Relaxed structures: SmTl9Te6

The amount of Sb in SmTl9Te6 was varied, by putting it in place of one Te atom (10-fold site) in cells of 32 and 16 atoms. In each cell the atoms and the lattice relaxed.

SmTl9Te6 (I4/m), spin-polarized, relaxed in PBEsol (VASP):
{"group": "I4/m", "cell": {"a": 8.741, "c": 13.096}, "sites": [["Sm", "2b", 0, 0, 0.5], ["Te", "4e", 0, 0, 0.2582], ["Te", "8h", 0.1516, 0.334, 0.5], ["Tl", "2a", 0, 0, 0], ["Tl", "16i", 0.1411, 0.3462, 0.1596]]}

SmTl9Te6 (I4/m), spin-polarized, relaxed in r2SCAN (VASP):
{"group": "I4/m", "cell": {"a": 8.965, "c": 13.455}, "sites": [["Sm", "2b", 0, 0, 0.5], ["Te", "4e", 0, 0, 0.2626], ["Te", "8h", 0.1532, 0.3267, 0.5], ["Tl", "2a", 0, 0, 0], ["Tl", "16i", 0.1422, 0.3473, 0.1579]]}

SmTl9Te6 (I4/m), spin-polarized, relaxed in HSE12s (our DFT code):
{"group": "I4/m", "cell": {"a": 8.931, "c": 13.476}, "sites": [["Sm", "2b", 0, 0, 0.5], ["Te", "4e", 0, 0, 0.2513], ["Te", "8h", 0.1597, 0.3375, 0.5], ["Tl", "2a", 0, 0, 0], ["Tl", "16i", 0.134, 0.339, 0.1562]]}

SmTl9Te6 (I4/m), spin-polarized, relaxed in HSE06 (our DFT code):
{"group": "I4/m", "cell": {"a": 8.916, "c": 13.57}, "sites": [["Sm", "2b", 0, 0, 0.5], ["Te", "4e", 0, 0, 0.2568], ["Te", "8h", 0.1554, 0.3341, 0.5], ["Tl", "2a", 0, 0, 0], ["Tl", "16i", 0.1416, 0.3448, 0.156]]}

Sb substituting for Te (10-fold site) in SmTl9Te6 (I4/m), 16.7% Sb, spin-polarized, relaxed in PBEsol (VASP):
{"group": "I4", "cell": {"a": 8.62, "c": 13.223}, "sites": [["Sb", "2a", 0, 0, 0.2552], ["Sm", "2a", 0, 0, 0.5039], ["Te", "2a", 0, 0, 0.7441], ["Te", "8c", 0.1521, 0.3366, 0.4988], ["Tl", "2a", 0, 0, 0.0055], ["Tl", "8c", 0.1396, 0.3433, 0.1596], ["Tl", "8c", 0.1452, 0.3484, 0.8394]]}

Sb substituting for Te (10-fold site) in SmTl9Te6 (I4/m), 16.7% Sb, spin-polarized, relaxed in r2SCAN (VASP):
{"group": "I4", "cell": {"a": 8.853, "c": 13.551}, "sites": [["Sb", "2a", 0, 0, 0.2572], ["Sm", "2a", 0, 0, 0.5022], ["Te", "2a", 0, 0, 0.7396], ["Te", "8c", 0.154, 0.3294, 0.4993], ["Tl", "2a", 0, 0, 0.0048], ["Tl", "8c", 0.1364, 0.3399, 0.1583], ["Tl", "8c", 0.1416, 0.3453, 0.8414]]}

Sb substituting for Te (10-fold site) in SmTl9Te6 (I4/m), 16.7% Sb, spin-polarized, relaxed in HSE12s (our DFT code):
{"group": "I4", "cell": {"a": 8.807, "c": 13.611}, "sites": [["Sb", "2a", 0, 0, 0.249], ["Sm", "2a", 0, 0, 0.5062], ["Te", "2a", 0, 0, 0.7503], ["Te", "8c", 0.1592, 0.3397, 0.4982], ["Tl", "2a", 0, 0, 0.0081], ["Tl", "8c", 0.1347, 0.3388, 0.1557], ["Tl", "8c", 0.14, 0.3417, 0.8427]]}
